Relaxed structures: GeSi2C2Sn

In GeSi2C2Sn, one Ge atom in 4 was replaced by B or Ga. All runs used one cell of 24 atoms, in which the atoms and the lattice relaxed.

B substituting for Ge in GeSi2C2Sn (P3m1), 1 in 4, relaxed in PBEsol (VASP):
{"group": "P3m1", "cell": {"a": 6.863, "c": 8.615}, "sites": [["B", "1a", 0, 0, 0.3541], ["C", "1b", "1/3", "2/3", 0.9518], ["C", "1c", "2/3", "1/3", 0.6886], ["C", "3d", 0.1637, 0.3274, 0.6764], ["C", "3d", 0.3236, 0.1618, 0.9647], ["Ge", "3d", 0.0088, 0.5044, 0.3449], ["Si", "1b", "1/3", "2/3", 0.7362], ["Si", "1c", "2/3", "1/3", 0.47], ["Si", "3d", 0.1474, 0.2948, 0.4563], ["Si", "3d", 0.3264, 0.1632, 0.7498], ["Sn", "1a", 0, 0, 0.0832], ["Sn", "3d", 0, 0.5, 0.0465]]}

Ga substituting for Ge in GeSi2C2Sn (P3m1), 1 in 4, relaxed in PBEsol (VASP):
{"group": "P3m1", "cell": {"a": 6.901, "c": 8.859}, "sites": [["C", "1b", "1/3", "2/3", 0.9591], ["C", "1c", "2/3", "1/3", 0.6818], ["C", "3d", 0.1673, 0.3346, 0.6857], ["C", "3d", 0.3345, 0.1672, 0.9566], ["Ga", "1a", 0, 0, 0.3331], ["Ge", "3d", 0.003, 0.5015, 0.3445], ["Si", "1b", "1/3", "2/3", 0.7489], ["Si", "1c", "2/3", "1/3", 0.4676], ["Si", "3d", 0.1631, 0.3261, 0.4725], ["Si", "3d", 0.335, 0.1675, 0.7472], ["Sn", "1a", 0, 0, 0.0461], ["Sn", "3d", 0.5002, 0.0005, 0.048]]}
